Crystal record: LiYbSn (P-6m2)

LiYbSn was built from LiYbPb (P-6m2) by replacing Pb by Sn.

How was it computed?
We optimised the atoms and lattice with plane-wave r2SCAN in VASP, keeping the symmetry. For comparison we relaxed it with PBEsol (VASP) and the machine-learned potential MACE-MPA-0.

Computing times, on virtual CPUs of a shared Intel Xeon server
Method | k-points | One run
r2SCAN (VASP) | 8×8×3 | 3.9 min on 2 CPUs
PBEsol (VASP) | 8×8×3 | 2 min on 1 CPU
SCAN (VASP) | 8×8×3 | 3.6 min on 1 CPU
r2SCAN-L (VASP) | 8×8×3 | 8.4 min on 1 CPU
MACE-MPA-0 | n/a | under 1 s on 1 CPU
One run is the wall time to compute the 9-atom cell from scratch, at fixed geometry with those k-points, plus any analysis of its bands, orbitals and charges, which differs between methods.

r2SCAN: The 4f electrons are frozen in the core as in Yb2+, so there are no 4f levels or moments. PBEsol: The 4f electrons are frozen in the core as in Yb2+, so there are no 4f levels or moments. r2SCAN (VASP): With the Yb_2 pseudopotential, volumes can be far from those in all-electron runs with the same functional: YbO's is 5% smaller and YbF2's over 10% smaller, while YbS's is 4% larger. PBEsol (VASP): With the Yb_2 pseudopotential, volumes can be far from those in all-electron runs with the same functional: YbO's is 5% smaller and YbF2's over 10% smaller, while YbS's is 4% larger. The density of states is a broadened average over interpolated bands, and can be 20% or more from the value at the Fermi level itself.

Where are the atoms?
data_LiYbSn
_symmetry_space_group_name_H-M 'P-6m2'
_symmetry_Int_Tables_number 187
_cell_length_a 4.844
_cell_length_b 4.844
_cell_length_c 10.622
_cell_angle_alpha 90
_cell_angle_beta 90
_cell_angle_gamma 120
loop_
_atom_site_label
_atom_site_fract_x
_atom_site_fract_y
_atom_site_fract_z
Li1 0 0 0
Li2 0.3333 0.6667 0.3027
Yb1 0.6667 0.3333 0.5
Yb2 0.6667 0.3333 0.1671
Sn1 0.3333 0.6667 0
Sn2 0 0 0.3526

What is known of its stability?
At 0 K, MACE-MPA-0 finds a vibration that is very soft or unstable.

What does the calculation predict?
Property | r2SCAN | PBEsol | MACE-MPA-0
Formation energy (eV/atom) | −0.690 | −0.618 | −0.583
Volume per atom (Å³) | 23.98 | 23.30 | 24.61
Bulk modulus (GPa) | n/a | n/a | 36
Density of states at E_F (states/eV per atom) | 0.38 | 0.41 | n/a

It has no band gap in r2SCAN, and the states at the Fermi level are mainly Sn p and Yb d.